Relaxed structures: SnSiO4

In SnSiO4, one Si atom in 4 was replaced by Al, Ge or Bi. All runs used one cell of 24 atoms, in which the atoms and the lattice relaxed.

SnSiO4 (Cmmm), relaxed in SG4 (VASP):
{"group": "Cmmm", "cell": {"a": 6.272, "b": 6.434, "c": 2.952}, "sites": [["O", "4g", 0.2196, 0.5, 0], ["O", "4j", 0, 0.1769, 0.5], ["Si", "2a", 0, 0, 0], ["Sn", "2c", 0, 0.5, 0.5]]}

Al substituting for Si in SnSiO4 (Cmmm), 1 in 4, relaxed in r2SCAN (our DFT code):
{"group": "Immm", "cell": {"a": 6.31, "b": 6.442, "c": 11.871}, "sites": [["Al", "2a", 0, 0, 0], ["O", "4e", 0.2128, 0.5, 0.5], ["O", "4f", 0.2171, 0.5, 0], ["O", "8l", 0, 0.1759, 0.3765], ["O", "8l", 0, 0.1819, 0.1356], ["O", "8m", 0.2197, 0.5, 0.2501], ["Si", "2c", 0, 0, 0.5], ["Si", "4i", 0, 0, 0.2509], ["Sn", "4j", 0, 0.5, 0.1263], ["Sn", "4j", 0, 0.5, 0.3755]]}

Ge substituting for Si in SnSiO4 (Cmmm), 1 in 4, relaxed in r2SCAN (our DFT code):
{"group": "Immm", "cell": {"a": 6.297, "b": 6.45, "c": 11.875}, "sites": [["Ge", "2a", 0, 0, 0], ["O", "4e", 0.21, 0.5, 0.5], ["O", "4f", 0.2177, 0.5, 0], ["O", "8l", 0, 0.1768, 0.376], ["O", "8l", 0, 0.1809, 0.1319], ["O", "8m", 0.2194, 0.5, 0.2493], ["Si", "2c", 0, 0, 0.5], ["Si", "4i", 0, 0, 0.253], ["Sn", "4j", 0, 0.5, 0.1254], ["Sn", "4j", 0, 0.5, 0.3732]]}

Ge substituting for Si in SnSiO4 (Cmmm), 1 in 4, relaxed in PBEsol (our DFT code):
{"group": "Immm", "cell": {"a": 6.318, "b": 6.462, "c": 11.913}, "sites": [["Ge", "2a", 0, 0, 0], ["O", "4e", 0.2095, 0.5, 0.5], ["O", "4f", 0.2174, 0.5, 0], ["O", "8l", 0, 0.1763, 0.3761], ["O", "8l", 0, 0.1805, 0.1321], ["O", "8m", 0.2192, 0.5, 0.2493], ["Si", "2c", 0, 0, 0.5], ["Si", "4i", 0, 0, 0.2531], ["Sn", "4j", 0, 0.5, 0.1254], ["Sn", "4j", 0, 0.5, 0.3731]]}

Ge substituting for Si in SnSiO4 (Cmmm), 1 in 4, relaxed in SG4 (VASP):
{"group": "Immm", "cell": {"a": 6.317, "b": 6.463, "c": 11.911}, "sites": [["Ge", "2a", 0, 0, 0], ["O", "4e", 0.2099, 0.5, 0.5], ["O", "4f", 0.2177, 0.5, 0], ["O", "8l", 0, 0.1762, 0.3761], ["O", "8l", 0, 0.1803, 0.1322], ["O", "8m", 0.2195, 0.5, 0.2493], ["Si", "2c", 0, 0, 0.5], ["Si", "4i", 0, 0, 0.2531], ["Sn", "4j", 0, 0.5, 0.1254], ["Sn", "4j", 0, 0.5, 0.3731]]}

Ge substituting for Si in SnSiO4 (Cmmm), 1 in 4, relaxed in HSE06 (our DFT code):
{"group": "Immm", "cell": {"a": 6.289, "b": 6.442, "c": 11.839}, "sites": [["Ge", "2a", 0, 0, 0], ["O", "4e", 0.2097, 0.5, 0.5], ["O", "4f", 0.2172, 0.5, 0], ["O", "8l", 0, 0.1766, 0.3761], ["O", "8l", 0, 0.1807, 0.1318], ["O", "8m", 0.2189, 0.5, 0.2494], ["Si", "2c", 0, 0, 0.5], ["Si", "4i", 0, 0, 0.253], ["Sn", "4j", 0, 0.5, 0.1255], ["Sn", "4j", 0, 0.5, 0.3732]]}

Bi substituting for Si in SnSiO4 (Cmmm), 1 in 4, spin-polarized, relaxed in r2SCAN (our DFT code):
{"group": "Immm", "cell": {"a": 6.51, "b": 6.52, "c": 12.142}, "sites": [["Bi", "2a", 0, 0, 0], ["O", "4e", 0.1838, 0.5, 0.5], ["O", "4f", 0.2093, 0.5, 0], ["O", "8l", 0, 0.174, 0.3802], ["O", "8l", 0, 0.1887, 0.1528], ["O", "8m", 0.2185, 0.5, 0.2476], ["Si", "2c", 0, 0, 0.5], ["Si", "4i", 0, 0, 0.261], ["Sn", "4j", 0, 0.5, 0.1276], ["Sn", "4j", 0, 0.5, 0.3681]]}
